Relaxed structures: In6Al2P7Sb

In In6Al2P7Sb, one In atom in 18 (site 2 of 6) was replaced by Ru, Sn or Pb. All runs used one cell of 48 atoms, in which the atoms and the lattice relaxed.

In6Al2P7Sb (started in R3m), relaxed in HSE06:
{"group": "Cm", "cell": {"a": 7.181, "b": 4.146, "c": 27.361, "beta": 95.02}, "sites": [["Al", "2a", 0.004, 0.5, 0.5116], ["Al", "2a", 0.1248, 0.5, 0.8744], ["In", "2a", 0.1227, 0, 0.3689], ["In", "2a", 0.2482, 0.5, 0.2444], ["In", "2a", 0.252, 0, 0.756], ["In", "2a", 0.373, 0, 0.1188], ["In", "2a", 0.3768, 0.5, 0.6305], ["In", "2a", 0.4978, 0.5, 0.9932], ["P", "2a", 0.0921, 0, 0.2761], ["P", "2a", 0.0959, 0.5, 0.7878], ["P", "2a", 0.2169, 0.5, 0.1507], ["P", "2a", 0.2208, 0, 0.6625], ["P", "2a", 0.3417, 0, 0.0252], ["P", "2a", 0.3456, 0.5, 0.5362], ["P", "2a", 0.4663, 0.5, 0.899], ["Sb", "2a", 0.4713, 0, 0.4147]]}

In6Al2P7Sb (started in R3m), relaxed in LC-ωPBE:
{"group": "Cm", "cell": {"a": 7.08, "b": 4.087, "c": 26.947, "beta": 95.02}, "sites": [["Al", "2a", 0.0042, 0.5, 0.5113], ["Al", "2a", 0.1248, 0.5, 0.8746], ["In", "2a", 0.1223, 0, 0.3686], ["In", "2a", 0.2483, 0.5, 0.2444], ["In", "2a", 0.2519, 0, 0.7559], ["In", "2a", 0.3731, 0, 0.1191], ["In", "2a", 0.3769, 0.5, 0.6305], ["In", "2a", 0.4979, 0.5, 0.9938], ["P", "2a", 0.0921, 0, 0.2759], ["P", "2a", 0.0957, 0.5, 0.7873], ["P", "2a", 0.217, 0.5, 0.1507], ["P", "2a", 0.2208, 0, 0.6623], ["P", "2a", 0.3419, 0, 0.0255], ["P", "2a", 0.3459, 0.5, 0.5364], ["P", "2a", 0.4665, 0.5, 0.8997], ["Sb", "2a", 0.4707, 0, 0.414]]}

Ru substituting for In (site 2 of 6) in In6Al2P7Sb (R3m), 1 in 18, spin-polarized, relaxed in r2SCAN:
48
Lattice="6.1925 3.5752 -0.0003 6.1925 -3.5752 -0.0001 -2.0632 -1.1912 -27.1679" pbc="T T T"
In 2.074 -1.197 -26.908
In 6.193 -1.18 -26.908
In 4.119 2.378 -26.909
P 2.086 -1.203 -24.345
P 6.193 -1.167 -24.345
P 4.109 2.372 -24.346
Al 4.164 -2.403 -23.665
Al 2.031 1.172 -23.665
Al 6.193 1.232 -23.665
P 4.312 -2.489 -21.294
P 1.882 1.087 -21.294
P 6.193 1.403 -21.294
Ru 0.001 0.001 -20.561
In 4.129 0 -20.587
In 8.257 0 -20.587
P 0 0 -18.286
P 4.129 0 -18.039
P 8.257 0 -18.039
In 2.032 -1.173 -17.246
In 6.193 -1.229 -17.246
In 4.161 2.403 -17.245
P 2.053 -1.184 -14.645
P 6.193 -1.206 -14.645
P 4.141 2.391 -14.645
Al 4.126 -2.381 -13.994
Al 2.068 1.194 -13.993
Al 6.193 1.189 -13.994
Sb 4.124 -2.38 -11.326
Sb 2.07 1.195 -11.325
Sb 6.193 1.186 -11.326
In 0 0 -10.033
In 4.129 0 -10.019
In 8.257 0.001 -10.02
P -0.001 -0.001 -7.508
P 4.13 -0.001 -7.498
P 8.257 0.002 -7.498
In 2.063 -1.188 -6.613
In 6.195 -1.195 -6.613
In 4.128 2.384 -6.613
P 2.064 -1.188 -4.067
P 6.196 -1.194 -4.067
P 4.126 2.382 -4.067
In 4.128 -2.383 -3.184
In 2.064 1.192 -3.164
In 6.193 1.191 -3.184
P 4.128 -2.384 -0.642
P 2.064 1.192 -0.615
P 6.192 1.191 -0.643

Ru substituting for In (site 2 of 6) in In6Al2P7Sb (R3m), 1 in 18, spin-polarized, relaxed in PBEsol:
48
Lattice="6.1688 3.5616 -0.0003 6.1691 -3.562 -0.0002 -2.0552 -1.1866 -27.0108" pbc="T T T"
In 2.069 -1.193 -26.745
In 6.17 -1.174 -26.745
In 4.102 2.368 -26.745
P 2.082 -1.201 -24.193
P 6.17 -1.158 -24.194
P 4.089 2.361 -24.194
Al 4.15 -2.394 -23.523
Al 2.022 1.167 -23.523
Al 6.17 1.229 -23.523
P 4.313 -2.49 -21.153
P 1.856 1.072 -21.153
P 6.17 1.418 -21.153
In 4.113 0 -20.49
In 8.226 0 -20.49
Ru 0 0 -20.441
P 0 0 -18.196
P 4.113 0 -17.95
P 8.226 0 -17.951
In 2.025 -1.169 -17.157
In 6.169 -1.224 -17.157
In 4.145 2.393 -17.157
P 2.044 -1.179 -14.569
P 6.17 -1.202 -14.57
P 4.126 2.382 -14.569
Al 4.109 -2.372 -13.928
Al 2.061 1.19 -13.927
Al 6.169 1.182 -13.928
Sb 4.107 -2.371 -11.268
Sb 2.063 1.191 -11.266
Sb 6.169 1.18 -11.268
In -0.001 0 -9.976
In 4.114 0 -9.959
In 8.226 0.001 -9.959
P -0.002 -0.001 -7.462
P 4.115 -0.001 -7.45
P 8.226 0.002 -7.45
In 2.054 -1.183 -6.571
In 6.172 -1.191 -6.571
In 4.113 2.374 -6.571
P 2.057 -1.182 -4.037
P 6.174 -1.19 -4.037
P 4.11 2.373 -4.037
In 4.113 -2.374 -3.162
In 6.17 1.187 -3.162
In 2.057 1.188 -3.136
P 4.113 -2.375 -0.632
P 2.057 1.187 -0.598
P 6.169 1.187 -0.632

Sn substituting for In (site 2 of 6) in In6Al2P7Sb (R3m), 1 in 18, spin-polarized, relaxed in r2SCAN:
48
Lattice="6.2363 3.6005 0.0018 6.2364 -3.6006 0.0009 -2.0849 -1.2037 -27.2907" pbc="T T T"
In 2.072 -1.203 -27.109
In 6.231 -1.205 -27.108
In 4.153 2.398 -27.108
P 2.075 -1.202 -24.525
P 6.233 -1.203 -24.524
P 4.153 2.398 -24.524
Al 4.155 -2.404 -23.894
Al 2.074 1.197 -23.895
Al 6.232 1.199 -23.893
P 4.132 -2.394 -21.512
P 2.092 1.208 -21.514
P 6.229 1.175 -21.512
Sn -0.006 -0.003 -20.656
In 4.151 -0.004 -20.613
In 8.308 -0.004 -20.612
P -0.004 -0.002 -18.084
P 4.153 -0.003 -18.075
P 8.31 -0.003 -18.074
In 2.083 -1.209 -17.196
In 6.231 -1.192 -17.195
In 4.144 2.393 -17.196
P 2.074 -1.201 -14.628
P 6.233 -1.204 -14.627
P 4.156 2.4 -14.628
Al 4.155 -2.403 -13.966
Al 2.074 1.198 -13.966
Al 6.233 1.2 -13.965
Sb 4.156 -2.402 -11.321
Sb 2.076 1.199 -11.321
Sb 6.234 1.2 -11.32
In -0.002 -0.001 -10.059
In 4.155 -0.001 -10.061
In 8.313 -0.001 -10.06
P -0.001 -0.001 -7.527
P 4.156 -0.001 -7.528
P 8.314 -0.001 -7.528
In 2.078 -1.201 -6.663
In 6.235 -1.201 -6.662
In 4.156 2.399 -6.663
P 2.078 -1.202 -4.105
P 6.235 -1.2 -4.104
P 4.157 2.4 -4.104
In 4.157 -2.401 -3.239
In 2.078 1.2 -3.242
In 6.235 1.2 -3.238
P 4.158 -2.4 -0.68
P 2.08 1.201 -0.683
P 6.237 1.201 -0.679

Sn substituting for In (site 2 of 6) in In6Al2P7Sb (R3m), 1 in 18, spin-polarized, relaxed in PBEsol:
48
Lattice="6.2029 3.5812 0.0015 6.2115 -3.5962 0.0007 -2.0726 -1.1966 -27.1197" pbc="T T T"
In 2.069 -1.201 -26.93
In 6.206 -1.204 -26.929
In 4.132 2.386 -26.93
P 2.071 -1.202 -24.36
P 6.207 -1.201 -24.359
P 4.128 2.384 -24.359
Al 4.143 -2.405 -23.758
Al 2.055 1.187 -23.759
Al 6.201 1.194 -23.757
P 4.124 -2.397 -21.375
P 2.07 1.195 -21.378
P 6.197 1.174 -21.375
Sn -0.008 -0.005 -20.524
In 4.127 -0.011 -20.483
In 8.265 -0.016 -20.482
P 0 0 -17.975
P 4.135 -0.006 -17.96
P 8.274 -0.012 -17.96
In 2.077 -1.209 -17.093
In 6.203 -1.193 -17.092
In 4.121 2.379 -17.094
P 2.063 -1.199 -14.538
P 6.204 -1.21 -14.538
P 4.135 2.387 -14.54
Al 4.135 -2.401 -13.902
Al 2.063 1.191 -13.903
Al 6.2 1.185 -13.901
Sb 4.143 -2.397 -11.26
Sb 2.071 1.196 -11.26
Sb 6.207 1.19 -11.259
In -0.003 -0.002 -9.997
In 4.134 -0.008 -9.996
In 8.272 -0.012 -9.995
P 0.002 0.001 -7.478
P 4.141 -0.004 -7.477
P 8.279 -0.008 -7.477
In 2.07 -1.199 -6.619
In 6.209 -1.204 -6.618
In 4.135 2.387 -6.618
P 2.071 -1.199 -4.073
P 6.209 -1.203 -4.072
P 4.136 2.388 -4.072
In 4.139 -2.399 -3.214
In 2.066 1.193 -3.214
In 6.204 1.188 -3.213
P 4.146 -2.395 -0.668
P 2.072 1.196 -0.666
P 6.21 1.191 -0.667

Pb substituting for In (site 2 of 6) in In6Al2P7Sb (R3m), 1 in 18, relaxed in r2SCAN:
48
Lattice="6.2291 3.5964 0.0008 6.2303 -3.5985 0.0004 -2.0789 -1.2002 -27.4977" pbc="T T T"
In 2.067 -1.196 -27.349
In 6.227 -1.211 -27.349
In 4.158 2.401 -27.348
P 2.061 -1.194 -24.777
P 6.227 -1.217 -24.777
P 4.162 2.403 -24.775
Al 4.131 -2.39 -24.106
Al 2.092 1.208 -24.105
Al 6.227 1.174 -24.105
P 4.043 -2.338 -21.752
P 6.227 1.072 -21.752
P 2.18 1.259 -21.751
Pb -0.004 -0.002 -20.765
In 4.15 -0.002 -20.795
In 8.303 -0.004 -20.795
P 4.153 -0.001 -18.215
P 8.306 -0.002 -18.215
P 0 0 -18.008
In 2.101 -1.214 -17.284
In 6.229 -1.172 -17.284
In 4.128 2.383 -17.284
P 2.091 -1.209 -14.695
P 6.229 -1.183 -14.695
P 4.136 2.388 -14.695
Al 4.159 -2.403 -14.042
Al 2.069 1.194 -14.042
Al 6.228 1.205 -14.042
Sb 4.161 -2.404 -11.38
Sb 2.07 1.195 -11.38
Sb 6.229 1.207 -11.379
In 0 0 -10.086
In 4.152 -0.002 -10.108
In 8.304 -0.002 -10.108
P 0.001 0.001 -7.564
P 4.152 0 -7.58
P 8.306 -0.003 -7.58
In 2.08 -1.203 -6.701
In 6.228 -1.196 -6.7
In 4.151 2.397 -6.701
P 2.077 -1.204 -4.152
P 6.226 -1.198 -4.151
P 4.154 2.398 -4.152
In 4.153 -2.4 -3.271
In 2.075 1.198 -3.29
In 6.228 1.198 -3.271
P 4.154 -2.399 -0.721
P 2.077 1.199 -0.745
P 6.23 1.199 -0.721

Pb substituting for In (site 2 of 6) in In6Al2P7Sb (R3m), 1 in 18, relaxed in PBEsol:
48
Lattice="6.1996 3.5793 0.0017 6.2001 -3.5803 0.0009 -2.0722 -1.1964 -27.3965" pbc="T T T"
In 2.054 -1.191 -27.246
In 6.195 -1.206 -27.245
In 4.137 2.388 -27.244
P 2.049 -1.19 -24.684
P 6.194 -1.211 -24.683
P 4.138 2.389 -24.681
Al 4.11 -2.381 -24.024
Al 2.077 1.199 -24.023
Al 6.194 1.169 -24.023
P 4.025 -2.331 -21.671
P 6.194 1.07 -21.67
P 2.164 1.249 -21.669
Pb -0.006 -0.004 -20.692
In 4.128 -0.004 -20.714
In 8.261 -0.004 -20.714
P 4.13 -0.002 -18.149
P 8.263 -0.002 -18.148
P -0.002 -0.001 -17.957
In 2.087 -1.209 -17.223
In 6.196 -1.168 -17.222
In 4.107 2.371 -17.224
P 2.079 -1.205 -14.647
P 6.196 -1.177 -14.646
P 4.114 2.375 -14.648
Al 4.138 -2.395 -14.004
Al 2.054 1.186 -14.009
Al 6.195 1.201 -14.003
Sb 4.142 -2.394 -11.343
Sb 2.055 1.186 -11.347
Sb 6.198 1.203 -11.342
In 4.13 0 -10.062
In 8.265 -0.003 -10.061
In -0.001 -0.001 -10.031
P 0.002 0.001 -7.523
P 4.132 0.001 -7.547
P 8.267 -0.002 -7.546
In 2.071 -1.198 -6.668
In 6.198 -1.188 -6.667
In 4.131 2.385 -6.667
P 2.067 -1.199 -4.131
P 6.195 -1.191 -4.13
P 4.134 2.387 -4.13
In 4.133 -2.388 -3.253
In 2.064 1.192 -3.274
In 6.198 1.193 -3.252
P 4.135 -2.386 -0.715
P 2.068 1.194 -0.741
P 6.201 1.194 -0.714

Pb substituting for In (site 2 of 6) in In6Al2P7Sb (R3m), 1 in 18, relaxed in HSE06:
48
Lattice="6.228 3.5957 -0.0011 6.2324 -3.6033 -0.0005 -2.0724 -1.1965 -27.3825" pbc="T T T"
In 2.072 -1.196 -27.239
In 6.232 -1.21 -27.239
In 4.16 2.402 -27.237
P 2.068 -1.192 -24.668
P 6.234 -1.216 -24.668
P 4.167 2.406 -24.665
Al 4.14 -2.389 -24
Al 2.094 1.209 -24.001
Al 6.233 1.177 -24
P 4.058 -2.34 -21.64
P 6.234 1.081 -21.641
P 2.17 1.253 -21.641
Pb -0.004 -0.002 -20.688
In 4.151 0 -20.696
In 8.308 -0.009 -20.696
P 4.159 0.001 -18.129
P 8.313 -0.002 -18.13
P 0.007 0.004 -17.969
In 2.104 -1.211 -17.208
In 6.236 -1.176 -17.208
In 4.137 2.388 -17.208
P 2.093 -1.205 -14.635
P 6.235 -1.188 -14.635
P 4.145 2.393 -14.635
Al 4.164 -2.403 -13.97
Al 2.075 1.198 -13.97
Al 6.234 1.204 -13.971
Sb 4.165 -2.402 -11.327
Sb 2.075 1.198 -11.327
Sb 6.234 1.205 -11.327
In 0.001 0.001 -10.07
In 4.154 -0.002 -10.087
In 8.308 -0.005 -10.088
P 4.153 -0.001 -7.556
P 8.308 -0.006 -7.557
P 0.002 0.001 -7.543
In 2.079 -1.204 -6.691
In 6.229 -1.2 -6.691
In 4.151 2.397 -6.691
P 2.079 -1.204 -4.138
P 6.229 -1.201 -4.139
P 4.154 2.398 -4.139
In 4.155 -2.403 -3.269
In 2.075 1.198 -3.285
In 6.229 1.196 -3.27
P 4.154 -2.403 -0.717
P 2.074 1.197 -0.737
P 6.228 1.196 -0.717
